Relaxed structures from a DFT study of Gd on Zr's site in PbZrO3 (Pbam)

They can include metastable forms and reference structures, such as a clean host or a free molecule. Learned potentials proposed many of the starting structures, and made any amorphous part.

A periodic cell (GdO48Pb16Zr15, charge +1), relaxed in HSE06:
80
Lattice="-5.9157 0 8.2202 5.9157 0 8.2202 0 11.8259 0" pbc="T T T"
O 0.121 2.669 1.808
O -0.316 9.125 1.831
Gd 1.358 4.472 2.093
Zr -1.424 7.429 2.096
O 0.08 11.748 2.564
O 0.353 6.486 2.711
Pb 2.025 7.437 3.799
Pb -1.304 10.412 4.017
O -1.354 1.75 4.123
O -1.747 7.793 4.136
O 1.435 9.509 4.149
Pb 1.155 1.451 4.159
O 1.739 3.976 4.244
Pb -1.878 4.457 4.286
O 2.613 6.287 5.582
O -3.034 5.933 5.776
O -0.007 11.73 5.756
O 2.883 0.025 5.953
O -0.185 5.779 6.047
O -2.973 11.824 6.021
Zr -1.542 1.429 6.155
Zr 4.341 1.423 6.176
Zr 1.349 4.464 6.162
Zr -1.429 7.386 6.155
Zr 1.523 10.308 6.177
Zr -4.39 10.359 6.152
O -2.752 3.084 6.346
O 0.202 2.797 6.409
O 3.247 3.187 6.416
O -3.128 8.752 6.42
O -0.115 8.901 6.475
O 2.924 8.884 6.603
O -4.135 4.803 8.123
O -1.178 1.114 8.215
O 4.714 1.098 8.21
Pb -4.761 1.55 8.195
Pb -1.813 4.317 8.18
O 1.864 4.782 8.183
O 4.208 7.033 8.235
O -1.788 7.112 8.229
Pb 1.804 7.448 8.198
Pb -4.148 7.475 8.152
Pb -1.18 10.276 8.178
Pb 4.645 10.284 8.178
O -4.675 10.601 8.241
O 1.192 10.636 8.211
Pb 1.177 1.552 8.266
Pb 4.143 4.31 8.254
O 0.168 2.867 10.008
O -2.732 3.045 10.028
O 3.068 2.959 9.977
O -3.252 8.602 10.125
O 2.729 8.667 10.087
O -0.23 9.066 10.08
Zr -1.31 7.344 10.22
Zr -4.421 10.348 10.234
Zr -1.541 1.435 10.266
Zr 4.383 1.46 10.298
Zr 1.47 4.425 10.272
Zr 1.54 10.371 10.27
O 0.142 5.982 10.354
O 3.102 11.65 10.418
O -2.908 11.723 10.466
O 0.079 0.043 10.613
O 3.132 5.806 10.614
O -2.816 5.96 10.777
Pb -1.164 10.364 12.236
O -1.327 1.79 12.334
O 1.627 4.098 12.313
Pb 1.825 7.439 12.3
O -1.643 7.86 12.311
O 1.368 10.004 12.326
Pb 1.115 1.494 12.415
Pb -1.83 4.299 12.357
O -0.015 11.809 14.067
O -0.191 5.818 14.228
Zr 1.332 4.485 14.374
Zr -1.436 7.44 14.385
O 0.207 2.775 14.579
O -0.123 8.932 14.601

A periodic cell (GdO48Pb16Zr15, charge -1), relaxed in HSE06:
80
Lattice="-5.9157 0 8.2202 5.9157 0 8.2202 0 11.8259 0" pbc="T T T"
O -0.207 9.032 1.82
O 0.184 2.583 1.86
Gd 1.371 4.449 2.026
Zr -1.446 7.427 2.07
O -0.048 6.091 2.386
O -0.05 11.748 2.43
Pb 1.108 1.46 4.014
O -1.356 1.75 4.111
Pb -1.836 4.512 4.069
Pb 1.815 7.373 4.064
O -1.687 7.811 4.126
O 1.328 10.016 4.113
Pb -1.149 10.396 4.118
O 1.742 3.985 4.228
O -2.914 5.899 5.707
O 2.991 5.901 5.823
O 0 11.816 5.823
O 0.018 5.929 5.996
O 2.965 11.811 6.044
Zr -1.412 7.379 6.145
O -2.942 11.795 6.051
Zr -1.542 1.454 6.152
Zr 4.366 1.45 6.158
Zr 1.41 4.441 6.169
Zr -4.379 10.363 6.161
Zr 1.544 10.366 6.15
O 0.156 2.841 6.434
O -2.79 3.054 6.395
O -3.172 8.716 6.396
O 2.778 8.747 6.398
O -0.186 8.996 6.384
O 3.135 3.052 6.509
O -4.048 4.873 8.082
O -1.165 1.119 8.217
O 4.726 1.104 8.208
Pb -4.755 1.476 8.197
Pb 1.179 1.53 8.197
Pb -1.776 4.336 8.166
Pb 4.102 4.348 8.198
O 1.804 4.773 8.231
O -1.776 7.121 8.212
O 4.138 7.106 8.225
Pb -4.135 7.462 8.198
Pb 1.792 7.468 8.19
Pb -1.181 10.276 8.187
Pb 4.72 10.281 8.216
O 1.165 10.639 8.215
O -4.741 10.656 8.22
O -2.649 3.075 9.963
O 3.15 3.079 10.013
O 2.704 8.726 10.045
O 0.227 2.796 10.053
O -3.164 8.727 10.082
O -0.226 9.048 10.07
Zr -1.54 1.437 10.264
Zr 4.352 1.441 10.27
Zr 1.41 4.447 10.273
Zr -1.403 7.379 10.278
Zr -4.393 10.348 10.283
Zr 1.515 10.362 10.273
O -3.006 0.023 10.39
O 0.027 5.931 10.383
O 2.938 11.792 10.405
O 0.004 0.002 10.649
O 2.956 5.906 10.668
O -2.87 5.976 10.754
Pb 1.104 1.458 12.306
O -1.345 1.79 12.331
O 1.647 4.083 12.306
Pb -1.851 4.454 12.313
Pb 1.821 7.391 12.334
O -1.565 7.78 12.345
O 1.308 10.016 12.337
Pb -1.126 10.31 12.335
O 0.022 0.019 14.041
O 0.042 5.955 14.241
Zr 1.411 4.444 14.354
Zr -1.41 7.376 14.375
O 0.157 2.852 14.618
O -0.195 9.023 14.615

A periodic cell (GdO48Pb16Zr15, net moment 1 μB), relaxed in HSE06:
80
Lattice="-5.9157 0 8.2202 5.9157 0 8.2202 0 11.8259 0" pbc="T T T"
O 0.184 2.575 1.882
O -0.238 9.082 1.866
Gd 1.383 4.45 2.008
Zr -1.443 7.423 2.058
O -0.027 6.104 2.397
O 0.007 11.814 2.515
Pb 0.949 1.506 3.959
O -1.341 1.82 4.109
Pb -1.83 4.546 4.07
Pb 1.778 7.374 4.073
O -1.688 7.808 4.12
O 1.341 9.984 4.117
Pb -1.152 10.324 4.116
O 1.684 3.746 4.228
O 0.142 0.148 5.717
O -2.902 5.899 5.722
O 2.981 5.845 5.751
O 0.045 5.943 5.96
O 3.036 11.758 6.05
Zr -1.406 7.381 6.148
Zr 1.573 10.362 6.137
O -2.87 11.754 6.052
Zr -1.557 1.481 6.169
Zr 4.372 1.451 6.155
Zr 1.412 4.427 6.198
Zr -4.361 10.37 6.164
O -0.232 9.068 6.338
O -2.813 3.037 6.407
O -3.183 8.696 6.377
O 2.765 8.726 6.397
O 0.101 2.897 6.511
O 3.121 3.03 6.538
O -4.062 4.881 8.081
O -1.168 1.078 8.205
O 4.734 1.09 8.224
Pb -4.748 1.465 8.191
Pb 1.171 1.53 8.191
Pb -1.761 4.348 8.168
Pb 4.109 4.35 8.189
O 1.796 4.783 8.222
O -1.77 7.132 8.21
O 4.134 7.097 8.214
Pb -4.134 7.459 8.173
Pb 1.784 7.477 8.22
Pb -1.198 10.25 8.222
Pb 4.715 10.269 8.177
O -4.737 10.644 8.231
O 1.152 10.628 8.196
O -2.642 3.077 9.946
O 0.224 2.794 10.045
O 3.137 3.073 9.993
O 2.711 8.725 10.039
O -3.16 8.72 10.082
O -0.209 9.021 10.078
Zr 4.309 1.451 10.242
Zr -1.546 1.432 10.263
Zr 1.406 4.449 10.278
Zr -1.414 7.371 10.292
Zr -4.375 10.333 10.296
Zr 1.512 10.36 10.266
O -3.02 0.038 10.423
O -0.004 5.901 10.4
O 2.967 11.77 10.41
O 2.96 5.909 10.649
O 0.013 11.824 10.633
O -2.882 5.947 10.797
Pb 1.099 1.457 12.29
O -1.32 1.781 12.332
O 1.642 4.086 12.305
Pb -1.796 4.44 12.292
Pb 1.816 7.411 12.347
O -1.566 7.787 12.344
O 1.33 10.022 12.338
Pb -1.121 10.307 12.359
O 0.064 0.035 14.066
O 0.023 5.942 14.221
Zr 1.405 4.44 14.352
Zr -1.42 7.367 14.361
O 0.14 2.862 14.64
O -0.2 9.016 14.594

A periodic cell (GdO48Pb16Zr15, charge +1), relaxed in DD-RSH-CAM:
80
Lattice="-5.9157 0 8.2202 5.9157 0 8.2202 0 11.8259 0" pbc="T T T"
O 0.137 2.636 1.847
O -0.328 9.132 1.868
Gd 1.337 4.491 2.093
Zr -1.424 7.422 2.114
O 0.069 11.733 2.547
O 0.357 6.522 2.731
Pb 2.025 7.45 3.793
Pb -1.263 10.384 3.974
Pb 1.115 1.492 4.133
O -1.323 1.724 4.118
O -1.757 7.772 4.149
O 1.437 9.505 4.15
O 1.737 3.984 4.249
Pb -1.899 4.418 4.325
O 2.609 6.305 5.552
O -3.022 5.915 5.815
O 0.007 11.735 5.785
O -2.959 11.808 6.039
O 2.9 11.82 5.983
Zr -1.535 1.395 6.148
O -0.172 5.794 6.055
Zr 4.328 1.393 6.168
Zr 1.345 4.48 6.157
Zr -1.421 7.371 6.162
Zr 1.527 10.309 6.171
Zr -4.388 10.391 6.153
O -2.72 3.073 6.285
O 0.208 2.816 6.391
O 3.245 3.157 6.401
O -3.171 8.726 6.38
O -0.14 8.909 6.463
O 2.91 8.874 6.601
O -4.142 4.649 8.104
Pb -4.114 7.55 8.148
O -1.196 1.219 8.214
O 4.717 1.167 8.206
Pb -4.804 1.61 8.166
Pb -1.851 4.235 8.163
Pb 4.105 4.249 8.241
O 1.86 4.725 8.178
O 4.21 7.102 8.242
O -1.788 7.189 8.235
Pb 1.852 7.505 8.231
Pb -1.127 10.212 8.183
Pb 4.682 10.237 8.166
O -4.67 10.496 8.244
O 1.197 10.559 8.217
Pb 1.139 1.611 8.271
O 0.211 2.857 10.046
O 3.097 2.974 9.991
O -2.685 3.065 10.108
O -3.26 8.61 10.144
O 2.738 8.692 10.115
O -0.234 9.055 10.111
Zr -1.303 7.326 10.227
Zr -4.413 10.356 10.238
Zr -1.546 1.401 10.267
Zr 4.38 1.453 10.293
Zr 1.478 4.454 10.273
O 0.119 5.958 10.342
Zr 1.548 10.401 10.271
O -2.931 11.738 10.441
O 3.099 11.663 10.421
O 0.062 0.026 10.559
O 3.114 5.832 10.579
O -2.834 5.997 10.775
Pb -1.126 10.294 12.228
O -1.31 1.756 12.333
O 1.652 4.112 12.312
Pb -1.867 4.239 12.298
Pb 1.847 7.502 12.334
O -1.656 7.864 12.304
O 1.337 10.025 12.329
Pb 1.086 1.562 12.418
O 0.004 11.824 14.126
O -0.173 5.86 14.252
Zr 1.309 4.517 14.361
Zr -1.451 7.44 14.379
O 0.215 2.781 14.525
O -0.164 8.957 14.57

A periodic cell (GdO48Pb16Zr15, charge -1), relaxed in DD-RSH-CAM:
80
Lattice="-5.9157 0 8.2202 5.9157 0 8.2202 0 11.8259 0" pbc="T T T"
O 0.186 2.588 1.89
O -0.234 9.05 1.863
Gd 1.353 4.484 2.027
Zr -1.454 7.418 2.075
O -0.052 6.12 2.359
O -0.039 11.755 2.388
Pb 1.079 1.528 3.998
Pb 1.861 7.438 4.039
O -1.316 1.72 4.11
Pb -1.884 4.469 4.073
O -1.707 7.799 4.133
O 1.301 10.035 4.113
Pb -1.106 10.343 4.105
O 1.747 4.002 4.232
O -2.918 5.901 5.729
O 2.993 5.897 5.868
O -0.006 11.802 5.882
O 0.011 5.924 6.021
Zr -1.543 1.428 6.147
Zr -1.405 7.353 6.144
Zr 1.547 10.39 6.148
O -2.943 11.797 6.063
O 2.964 11.809 6.057
Zr 4.362 1.42 6.153
Zr 1.404 4.466 6.173
Zr -4.376 10.392 6.159
O -2.76 3.056 6.349
O 0.182 2.836 6.407
O -3.193 8.715 6.372
O 2.76 8.748 6.364
O -0.205 8.991 6.357
O 3.158 3.048 6.478
O -4.045 4.764 8.075
O -1.181 1.231 8.217
O 4.721 1.196 8.209
Pb -4.806 1.522 8.182
Pb 1.134 1.603 8.2
Pb -1.806 4.246 8.164
Pb 4.07 4.267 8.192
O 1.794 4.67 8.233
O -1.773 7.214 8.215
O 4.143 7.23 8.222
Pb -4.098 7.536 8.197
Pb 1.827 7.555 8.179
Pb -1.139 10.207 8.18
Pb 4.761 10.21 8.205
O 1.18 10.524 8.214
O -4.727 10.554 8.22
O -2.643 3.076 10.025
O 3.167 3.073 10.04
O 0.24 2.803 10.092
O -3.191 8.719 10.115
O 2.686 8.73 10.082
O -0.244 9.052 10.113
Zr -1.548 1.411 10.265
Zr 4.349 1.42 10.27
Zr 1.408 4.473 10.271
Zr -1.389 7.355 10.277
Zr -4.389 10.375 10.282
Zr 1.52 10.388 10.275
O -2.999 0.015 10.376
O 0.025 5.929 10.377
O 2.941 11.792 10.393
O 0.012 0.011 10.598
O 2.956 5.903 10.648
O -2.858 5.981 10.744
Pb 1.07 1.525 12.289
O -1.316 1.766 12.332
O 1.672 4.09 12.302
Pb -1.877 4.405 12.299
Pb 1.85 7.45 12.346
O -1.589 7.773 12.345
O 1.289 10.037 12.34
Pb -1.101 10.229 12.33
O 0.026 0.019 14.104
Zr 1.403 4.461 14.35
O 0.036 5.947 14.252
Zr -1.408 7.345 14.377
O 0.182 2.842 14.586
O -0.209 9.017 14.575

A periodic cell (GdO48Pb16Zr15, net moment 1 μB), relaxed in DD-RSH-CAM:
80
Lattice="-5.9157 0 8.2202 5.9157 0 8.2202 0 11.8259 0" pbc="T T T"
O 0.16 2.588 1.901
O -0.271 9.113 1.911
Gd 1.363 4.461 2.004
Zr -1.446 7.421 2.057
O -0.01 6.147 2.35
O 0.049 0.013 2.521
Pb 0.907 1.54 3.974
Pb 1.82 7.422 4.034
O -1.339 1.803 4.113
Pb -1.873 4.544 4.083
O -1.686 7.79 4.124
O 1.332 9.99 4.114
Pb -1.114 10.286 4.068
O 1.674 3.767 4.237
O 0.141 0.15 5.728
O -2.906 5.909 5.731
O 2.991 5.836 5.78
O 0.036 5.937 6
Zr 4.363 1.42 6.15
Zr -1.393 7.374 6.148
Zr 1.57 10.375 6.132
O -2.883 11.772 6.088
O 3.031 11.751 6.067
Zr -1.56 1.471 6.171
Zr 1.402 4.442 6.21
Zr -4.353 10.399 6.159
O -0.232 9.055 6.33
O -2.792 3.045 6.392
O -3.195 8.698 6.354
O 2.757 8.733 6.371
O 0.112 2.898 6.51
O 3.131 3.018 6.525
O -4.057 4.831 8.073
Pb 4.744 10.229 8.144
O -1.168 1.132 8.208
O 4.732 1.135 8.227
Pb -4.803 1.484 8.156
Pb 1.139 1.571 8.215
Pb -1.793 4.29 8.17
Pb 4.077 4.286 8.18
O 1.795 4.736 8.228
O -1.771 7.191 8.215
O 4.141 7.189 8.209
Pb -4.107 7.497 8.157
Pb 1.816 7.545 8.207
Pb -1.162 10.219 8.226
O -4.737 10.568 8.234
O 1.158 10.553 8.197
O -2.639 3.06 9.991
O 3.131 3.056 9.997
O 0.234 2.809 10.082
O -3.197 8.689 10.117
O 2.688 8.723 10.068
O -0.242 9.039 10.122
Zr 4.308 1.452 10.242
Zr -1.554 1.399 10.26
Zr 1.406 4.474 10.277
Zr -1.406 7.351 10.284
Zr -4.368 10.344 10.29
Zr 1.525 10.385 10.268
O 0.005 5.912 10.396
O -2.975 11.809 10.382
O 2.991 11.755 10.398
O 0.047 0.027 10.576
O 2.975 5.901 10.641
O -2.858 5.933 10.795
Pb 1.065 1.504 12.257
O -1.305 1.735 12.333
O 1.671 4.096 12.303
Pb -1.841 4.407 12.276
O -1.592 7.784 12.341
O 1.317 10.054 12.34
Pb -1.097 10.209 12.349
Pb 1.849 7.458 12.37
O 0.072 0.041 14.152
O 0.025 5.942 14.227
Zr 1.398 4.451 14.352
Zr -1.423 7.339 14.362
O 0.154 2.86 14.613
O -0.214 9.01 14.55

A periodic cell (GdO48Pb16Zr15, charge -1), relaxed in r2SCAN:
80
Lattice="-5.9157 0 8.2202 5.9157 0 8.2202 0 11.8259 0" pbc="T T T"
O -0.216 9.035 1.81
O 0.192 2.605 1.853
Gd 1.395 4.442 2.022
Zr -1.451 7.422 2.066
O -0.018 6.079 2.39
O -0.045 11.755 2.45
Pb 1.156 1.454 4.016
Pb 1.76 7.356 4.049
O -1.359 1.766 4.112
Pb -1.783 4.525 4.08
O -1.673 7.826 4.121
O 1.331 9.992 4.112
Pb -1.203 10.41 4.107
O 1.732 3.964 4.211
O -2.916 5.898 5.688
O 2.991 5.895 5.804
O -0.004 11.813 5.815
O 0.011 5.921 5.987
O -2.943 11.799 6.045
O 2.968 11.811 6.033
Zr -1.423 7.39 6.146
Zr 1.531 10.358 6.146
Zr -1.531 1.467 6.156
Zr 4.38 1.46 6.156
Zr 1.421 4.432 6.165
Zr -4.394 10.355 6.16
O -2.79 3.07 6.416
O -3.172 8.706 6.408
O 2.782 8.742 6.418
O -0.179 8.993 6.412
O 0.156 2.837 6.454
O 3.13 3.057 6.528
O -4.05 4.903 8.096
O -1.165 1.088 8.22
O 4.733 1.067 8.21
Pb -4.714 1.45 8.193
Pb 1.22 1.506 8.204
Pb -1.729 4.378 8.174
Pb 4.15 4.383 8.195
O 1.813 4.819 8.232
O -1.791 7.074 8.213
O 4.133 7.063 8.224
Pb -4.192 7.432 8.199
Pb 1.742 7.439 8.19
Pb -1.223 10.322 8.184
Pb 4.668 10.318 8.211
O -4.748 10.696 8.222
O 1.164 10.682 8.215
O 0.224 2.795 10.04
O -2.651 3.095 9.962
O 3.143 3.077 9.986
O 2.707 8.715 10.027
O -3.175 8.709 10.074
O -0.237 9.056 10.056
Zr -1.529 1.447 10.266
Zr 4.365 1.452 10.267
Zr 1.424 4.439 10.272
Zr -1.418 7.385 10.27
Zr -4.406 10.34 10.28
Zr 1.506 10.351 10.27
O -3.001 0.021 10.406
O 0.022 5.927 10.406
O 2.945 11.785 10.427
O 0.015 0.009 10.661
O 2.969 5.898 10.686
O -2.881 5.963 10.764
Pb 1.154 1.448 12.3
O -1.345 1.811 12.332
O 1.646 4.049 12.308
Pb -1.805 4.468 12.304
Pb 1.776 7.368 12.326
O -1.559 7.808 12.34
O 1.313 9.995 12.337
Pb -1.173 10.307 12.322
O 0.027 0.025 14.031
O 0.046 5.958 14.219
Zr 1.42 4.436 14.354
Zr -1.424 7.38 14.373
O 0.148 2.858 14.64
O -0.198 9.028 14.626
